Tetragonal Au2GaSn2Sb from first principles

Au2GaSn2Sb was built from Au2InSn2Sb (P-4m2; itself made from AuIn2 by substitution) by replacing In by Ga.

PBEsol: plane-wave DFT (GPAW), gave the structure
MACE-MPA-0: machine-learned potential, relaxed for itself

Computing times, on virtual CPUs of a shared server
Method | k-points | One run
PBEsol (GPAW) | 8×8×5 | 4 min on 2 CPUs
MACE-MPA-0 | n/a | under 1 s on 1 CPU
One run is the wall time to compute the 6-atom cell from scratch, at fixed geometry with those k-points, plus any analysis of its bands, orbitals and charges, which differs between methods.

The density of states is a broadened average over interpolated bands, and can be 20% or more from the value at the Fermi level itself. In a related crystal, the density of states at E_F still moved on a denser k-mesh.

Method | Formation energy (eV/atom) | Volume per atom (Å³) | Bulk modulus (GPa) | Density of states at E_F (states/eV per atom)
PBEsol | −0.110 | 23.64 | n/a | 0.50
MACE-MPA-0 | −0.118 | 24.97 | 67 | n/a

It has no band gap in PBEsol.

At 0 K, MACE-MPA-0 finds no imaginary vibration in a supercell of 48 atoms.

The crystal is tetragonal (P-4m2). Its primitive cell in JSON:
{"lattice_angstrom": [[4.6301, 0.0, 0.0], [0.0, 4.6301, 0.0], [0.0, 0.0, 6.6177]], "species": ["Ga", "Sn", "Sn", "Sb", "Au", "Au"], "fractional": [[0.0, 0.0, 0.0], [0.5, 0.5, 0.5], [0.5, 0.5, 0.0], [0.0, 0.0, 0.5], [0.5, 0.0, 0.7684], [0.0, 0.5, 0.2316]]}